Crystal record: Sc3CoAu2 (P4/mmm)

The starting structure is a calculated one from the Alexandria database (agm002354378).

We optimised the atoms and lattice with plane-wave PBEsol, keeping the symmetry. We then ran the hybrid HSE06 on the result. For comparison we relaxed it with the machine-learned potential PET-OMat-S and r2SCAN.

Computing times, on virtual CPUs of a shared AMD EPYC server
Method | k-points | One run
PBEsol | 11×11×4 | 56 s on 1 CPU
r2SCAN | 11×11×4 | 35 s on 2 CPUs
HSE06 | 10×10×4 | 2.6 min on 8 CPUs
PET-OMat-S | n/a | under 1 s on 1 CPU
PBEsol+DMFT (w2dynamics) | 12×12×4 | not given
One run is the wall time to compute the 6-atom cell from scratch, at fixed geometry with those k-points, plus any analysis of its bands, orbitals and charges, which differs between methods. DMFT's k-points and times are for primitive cells, which can have fewer atoms, and one run covers its bands and all the iterations of its loop.

HSE06 tends to make a metal's bands too wide and its moments too large, so a GGA is often nearer to measurement. The density of states is a broadened average over interpolated bands, and can be 20% or more from the value at the Fermi level itself. Bulk Sc3CoAu2 was computed with parallel spins. At its relaxed geometry under PBEsol, one antiparallel start ends within 15 meV per magnetic atom, so the true order is left open.

data_Sc3CoAu2
_symmetry_space_group_name_H-M 'P4/mmm'
_symmetry_Int_Tables_number 123
_cell_length_a 3.22
_cell_length_b 3.22
_cell_length_c 10.124
_cell_angle_alpha 90
_cell_angle_beta 90
_cell_angle_gamma 90
loop_
_atom_site_label
_atom_site_fract_x
_atom_site_fract_y
_atom_site_fract_z
Sc1 0 0 0
Sc2 0 0 0.3527
Co1 0.5 0.5 0.5
Au1 0.5 0.5 0.1773

Method | Formation energy (eV/atom) | Bulk modulus (GPa) | Density of states within 0.4 eV of E_F (states/eV per atom) | Shear modulus (GPa)
PBEsol | −0.659 | 118 | 0.76 | 41
PET-OMat-S | −0.664 | 108 | n/a | 41
r2SCAN | −0.700 | 110 | 0.61 | 43
HSE06 | n/a | n/a | 0.46 | n/a

At 0 K, PBEsol finds no imaginary vibration at the zone centre.